Relaxed structures: ScPtSb

In ScPtSb, a fraction x of the Sb atoms was replaced by Bi. Every composition used one cell of 12 atoms with 4 of these sites, and the atoms and the lattice relaxed.

ScPtSb (F-43m), relaxed in BEEF-vdW (VASP):
{"group": "F-43m", "cell": {"a": 6.416}, "sites": [["Pt", "4c", 0.25, 0.25, 0.25], ["Sb", "4b", 0, 0, 0.5], ["Sc", "4a", 0, 0, 0]]}

Sc4Pt4BiSb3 (P-43m), relaxed in PBEsol (VASP):
{"group": "P-43m", "cell": {"a": 6.346}, "sites": [["Bi", "1b", 0.5, 0.5, 0.5], ["Pt", "4e", 0.2454, 0.2454, 0.2454], ["Sb", "3d", 0, 0, 0.5], ["Sc", "1a", 0, 0, 0], ["Sc", "3c", 0, 0.5, 0.5]]}

Sc4Pt4BiSb3 (P-43m), relaxed in BEEF-vdW (VASP):
{"group": "P-43m", "cell": {"a": 6.454}, "sites": [["Bi", "1b", 0.5, 0.5, 0.5], ["Pt", "4e", 0.245, 0.245, 0.245], ["Sb", "3d", 0, 0, 0.5], ["Sc", "1a", 0, 0, 0], ["Sc", "3c", 0, 0.5, 0.5]]}

Sc2Pt2BiSb (P-4m2), relaxed in r2SCAN (VASP):
{"group": "P-4m2", "cell": {"a": 4.541, "c": 6.428}, "sites": [["Bi", "1d", 0, 0, 0.5], ["Pt", "2g", 0, 0.5, 0.7602], ["Sb", "1b", 0.5, 0.5, 0], ["Sc", "1a", 0, 0, 0], ["Sc", "1c", 0.5, 0.5, 0.5]]}

Sc2Pt2BiSb (P-4m2), relaxed in PBEsol (VASP):
{"group": "P-4m2", "cell": {"a": 4.51, "c": 6.383}, "sites": [["Bi", "1d", 0, 0, 0.5], ["Pt", "2g", 0, 0.5, 0.7599], ["Sb", "1b", 0.5, 0.5, 0], ["Sc", "1a", 0, 0, 0], ["Sc", "1c", 0.5, 0.5, 0.5]]}

Sc2Pt2BiSb (P-4m2), relaxed in LDA (GPAW):
{"group": "P-4m2", "cell": {"a": 4.465, "c": 6.32}, "sites": [["Bi", "1d", 0, 0, 0.5], ["Pt", "2g", 0, 0.5, 0.7595], ["Sb", "1b", 0.5, 0.5, 0], ["Sc", "1a", 0, 0, 0], ["Sc", "1c", 0.5, 0.5, 0.5]]}

Sc2Pt2BiSb (P-4m2), relaxed in BEEF-vdW (VASP):
{"group": "P-4m2", "cell": {"a": 4.591, "c": 6.501}, "sites": [["Bi", "1d", 0, 0, 0.5], ["Pt", "2g", 0, 0.5, 0.7609], ["Sb", "1b", 0.5, 0.5, 0], ["Sc", "1a", 0, 0, 0], ["Sc", "1c", 0.5, 0.5, 0.5]]}

Sc4Pt4Bi3Sb (P-43m), relaxed in PBEsol (VASP):
{"group": "P-43m", "cell": {"a": 6.414}, "sites": [["Bi", "3c", 0, 0.5, 0.5], ["Pt", "4e", 0.2447, 0.2447, 0.7553], ["Sb", "1a", 0, 0, 0], ["Sc", "1b", 0.5, 0.5, 0.5], ["Sc", "3d", 0, 0, 0.5]]}

Sc4Pt4Bi3Sb (P-43m), relaxed in BEEF-vdW (VASP):
{"group": "P-43m", "cell": {"a": 6.535}, "sites": [["Bi", "3c", 0, 0.5, 0.5], ["Pt", "4e", 0.2441, 0.2441, 0.7559], ["Sb", "1a", 0, 0, 0], ["Sc", "1b", 0.5, 0.5, 0.5], ["Sc", "3d", 0, 0, 0.5]]}

ScPtBi (F-43m), relaxed in BEEF-vdW (VASP):
{"group": "F-43m", "cell": {"a": 6.575}, "sites": [["Bi", "4b", 0, 0, 0.5], ["Pt", "4c", 0.25, 0.25, 0.25], ["Sc", "4a", 0, 0, 0]]}
